Relaxed structures: In2AlP2Sb

Biaxial strain was applied to In2AlP2Sb in the (001) plane. Positive strain is tensile. Indices refer to the conventional cell of the ordered crystal (Imm2). On the tetragonal axes of the simpler crystal in which Al and In aren't told apart, (001) is of the type {001}. The atoms and the rest of the lattice relaxed, so that the only stress is the imposed one.

In2AlP2Sb (Imm2), relaxed in WC (SIESTA):
{"group": "Imm2", "cell": {"a": 4.216, "b": 4.258, "c": 17.974}, "sites": [["Al", "2a", 0, 0, 0.3217], ["In", "2a", 0, 0, 0.0081], ["In", "2a", 0, 0, 0.6707], ["P", "2b", 0, 0.5, 0.0888], ["P", "2b", 0, 0.5, 0.7525], ["Sb", "2b", 0, 0.5, 0.4083]]}

In2AlP2Sb (Imm2), -1% biaxial strain in the (001) plane, relaxed in PBEsol (GPAW):
{"group": "Imm2", "cell": {"a": 4.145, "b": 4.185, "c": 18.037}, "sites": [["Al", "2a", 0, 0, 0.3218], ["In", "2a", 0, 0, 0.0083], ["In", "2a", 0, 0, 0.6704], ["P", "2b", 0, 0.5, 0.0887], ["P", "2b", 0, 0.5, 0.7521], ["Sb", "2b", 0, 0.5, 0.4087]]}

In2AlP2Sb (Imm2), -1% biaxial strain in the (001) plane, relaxed in WC (SIESTA):
{"group": "Imm2", "cell": {"a": 4.174, "b": 4.216, "c": 18.168}, "sites": [["Al", "2a", 0, 0, 0.3218], ["In", "2a", 0, 0, 0.008], ["In", "2a", 0, 0, 0.6706], ["P", "2b", 0, 0.5, 0.0887], ["P", "2b", 0, 0.5, 0.7525], ["Sb", "2b", 0, 0.5, 0.4084]]}

In2AlP2Sb (Imm2), -2% biaxial strain in the (001) plane, relaxed in PBEsol (GPAW):
{"group": "Imm2", "cell": {"a": 4.103, "b": 4.143, "c": 18.227}, "sites": [["Al", "2a", 0, 0, 0.3219], ["In", "2a", 0, 0, 0.0082], ["In", "2a", 0, 0, 0.6704], ["P", "2b", 0, 0.5, 0.0886], ["P", "2b", 0, 0.5, 0.7521], ["Sb", "2b", 0, 0.5, 0.4088]]}

In2AlP2Sb (Imm2), -2% biaxial strain in the (001) plane, relaxed in WC (SIESTA):
{"group": "Imm2", "cell": {"a": 4.132, "b": 4.173, "c": 18.359}, "sites": [["Al", "2a", 0, 0, 0.3219], ["In", "2a", 0, 0, 0.0079], ["In", "2a", 0, 0, 0.6706], ["P", "2b", 0, 0.5, 0.0887], ["P", "2b", 0, 0.5, 0.7525], ["Sb", "2b", 0, 0.5, 0.4085]]}

In2AlP2Sb (Imm2), -3% biaxial strain in the (001) plane, relaxed in PBEsol (GPAW):
{"group": "Imm2", "cell": {"a": 4.061, "b": 4.1, "c": 18.414}, "sites": [["Al", "2a", 0, 0, 0.322], ["In", "2a", 0, 0, 0.0081], ["In", "2a", 0, 0, 0.6703], ["P", "2b", 0, 0.5, 0.0886], ["P", "2b", 0, 0.5, 0.7522], ["Sb", "2b", 0, 0.5, 0.4089]]}

In2AlP2Sb (Imm2), -3% biaxial strain in the (001) plane, relaxed in WC (SIESTA):
{"group": "Imm2", "cell": {"a": 4.089, "b": 4.13, "c": 18.546}, "sites": [["Al", "2a", 0, 0, 0.322], ["In", "2a", 0, 0, 0.0079], ["In", "2a", 0, 0, 0.6705], ["P", "2b", 0, 0.5, 0.0886], ["P", "2b", 0, 0.5, 0.7525], ["Sb", "2b", 0, 0.5, 0.4086]]}

In2AlP2Sb (Imm2), -3% biaxial strain in the (001) plane, other dimensions held, relaxed in PBEsol (GPAW):
{"group": "Imm2", "cell": {"a": 4.061, "b": 4.1, "c": 17.844}, "sites": [["Al", "2a", 0, 0, 0.3216], ["In", "2a", 0, 0, 0.0084], ["In", "2a", 0, 0, 0.6705], ["P", "2b", 0, 0.5, 0.0887], ["P", "2b", 0, 0.5, 0.7523], ["Sb", "2b", 0, 0.5, 0.4085]]}

In2AlP2Sb (Imm2), -3% biaxial strain in the (001) plane, other dimensions held, relaxed in WC (SIESTA):
{"group": "Imm2", "cell": {"a": 4.089, "b": 4.13, "c": 17.974}, "sites": [["Al", "2a", 0, 0, 0.3216], ["In", "2a", 0, 0, 0.0081], ["In", "2a", 0, 0, 0.6707], ["P", "2b", 0, 0.5, 0.0887], ["P", "2b", 0, 0.5, 0.7526], ["Sb", "2b", 0, 0.5, 0.4082]]}
